Computed properties of ZrMo2N (P4/nmm)

This crystal was modelled from ZrTa2N (P4/nmm) by replacing Ta by Mo.

Method
We optimised the atoms and lattice with plane-wave r2SCAN in our DFT code, keeping the symmetry. For comparison we relaxed it with PBEsol (our DFT code).

Computing times, on virtual CPUs of a shared AMD EPYC server
Method | k-points | One run
r2SCAN (our DFT code) | 11×11×3 | 29 s on 1 CPU
PBEsol (our DFT code) | 11×11×3 | 20 s on 1 CPU
rSCAN (GPAW) | 11×11×3 | not given
MS-B86bl (VASP) | 11×11×3 | not given
HSE06 (our DFT code) | 9×9×3 | 30 s on 4 CPUs
PBEsol+DMFT (w2dynamics) | 14×14×4 | not given
One run is the wall time to compute the 8-atom cell from scratch, at fixed geometry with those k-points, plus any analysis of its bands, orbitals and charges, which differs between methods. DMFT's k-points and times are for primitive cells, which can have fewer atoms, and one run covers its bands and all the iterations of its loop.

The resistivity is only the part that phonons cause in a perfect, ordered crystal, by the Boltzmann equation with harmonic phonons and no thermal expansion. In tests, half of 74 compounds measured 1.1 to 2 times r2SCAN's value, or 1.2 to 2.1 times PBEsol's, in part from their defects. A quarter measured more, carbides often several times as much, and a few about a third less than was computed. The mean over directions is the inverse of the mean conductivity, and is near a polycrystal's value.

Structure
The crystal is tetragonal (P4/nmm). Its primitive cell in POSCAR format:
ZrMo2N
1.0
3.1895 0 0
0 3.1895 0
0 0 11.0079
N Zr Mo
2 2 4
Direct
0.5 0 0.9053
0 0.5 0.0947
0.5 0 0.1136
0 0.5 0.8864
0.5 0 0.4233
0 0.5 0.5767
0.5 0 0.7037
0 0.5 0.2963

Properties
Property | Method and value
Formation energy (eV/atom) | r2SCAN gives −0.944, PBEsol gives −0.932
Volume per atom (Å³) | r2SCAN gives 14.00, PBEsol gives 13.70
Resistivity from phonons at 300 K (mean over directions), in μΩ cm | r2SCAN gives 24.5, PBEsol gives 24.8
Bulk modulus (GPa) | PBEsol gives 262

It has no band gap in r2SCAN, and the states at the Fermi level are mainly Mo d. It has none in HSE06 either. Local-orbital vdW-DF2 in the program SIESTA disagrees on the volume per atom, giving 15.05 Å³. Dynamical mean-field theory (PBEsol+DMFT in w2dynamics; U = 3.7 eV and J = 0.53 eV on Mo d; a static U of 6 eV on N p) describes the paramagnet at 600 K. Such results depend on U and J, and some true Mott insulators stay metals. The paramagnet is a Fermi liquid. It has a mass enhancement of 1.1 and no large unscreened d moment.

Stability
At 0 K, r2SCAN finds no imaginary vibration in a supercell of 256 atoms.